Crystal record: Nb4VCN4 (Cm)

This crystal was derived from Ta4VCN4 (Cm; itself made from TaN by substitution) by replacing Ta by Nb.

Method
Structure relaxed by PBE in the program VASP. Relaxed separately: the machine-learned potential SevenNet-l3i5.

Computing times, on virtual CPUs of a shared server
Method | k-points | One run
PBE (VASP) | 10×5×10 | 4.1 min on 4 CPUs
SevenNet-l3i5 | n/a | 1.2 s on 1 CPU
One run is the wall time to compute the 10-atom cell from scratch, at fixed geometry with those k-points, plus any analysis of its bands, orbitals and charges, which differs between methods.

The density of states is a broadened average over interpolated bands, and can be 20% or more from the value at the Fermi level itself. The formation energy's elemental references include diamond-cubic C.

Structure
data_Nb4VCN4
_symmetry_space_group_name_H-M 'Cm'
_symmetry_Int_Tables_number 8
_cell_length_a 12.409
_cell_length_b 2.948
_cell_length_c 5.83
_cell_angle_alpha 90
_cell_angle_beta 94.93
_cell_angle_gamma 90
loop_
_atom_site_label
_atom_site_fract_x
_atom_site_fract_y
_atom_site_fract_z
C1 0.7357 0 0.9368
N1 0.5291 0 0.134
N2 0.1325 0 0.5312
N3 0.3362 0 0.3269
N4 0.9332 0 0.7363
V1 0.8997 0 0.1018
Nb1 0.4986 0 0.4939
Nb2 0.0984 0 0.902
Nb3 0.7024 0 0.2978
Nb4 0.3009 0 0.7059

Properties
Method | Formation energy (eV/atom) | Volume per atom (Å³) | Bulk modulus (GPa) | Density of states at E_F (states/eV per atom)
PBE | −0.969 | 10.62 | n/a | 0.39
SevenNet-l3i5 | −0.838 | 10.85 | 294 | n/a

It has no band gap in PBE, and the states at the Fermi level are mainly Nb d and V d. Local-orbital WC in the program SIESTA disagrees on the formation energy, giving −1.272 eV/atom.

Stability
At 0 K, SevenNet-l3i5 finds no imaginary vibration in a supercell of 20 atoms.